Relaxed structures: Li2BiNbO6

In Li2BiNbO6, a fraction x of the Nb atoms was replaced by Sb. Every composition used one cell of 20 atoms with 2 of these sites, and the atoms and the lattice relaxed.

Li2BiSbO6 (Amm2), relaxed in PBE (Quantum ESPRESSO):
{"group": "Amm2", "cell": {"a": 5.938, "b": 7.09, "c": 7.453}, "sites": [["Bi", "2b", 0.5, 0, 0.0819], ["Li", "4c", 0.2431, 0, 0.502], ["O", "2a", 0, 0, 0.6668], ["O", "2b", 0.5, 0, 0.3467], ["O", "8f", 0.2383, 0.1866, 0.9957], ["Sb", "2a", 0, 0, 0.9177]]}
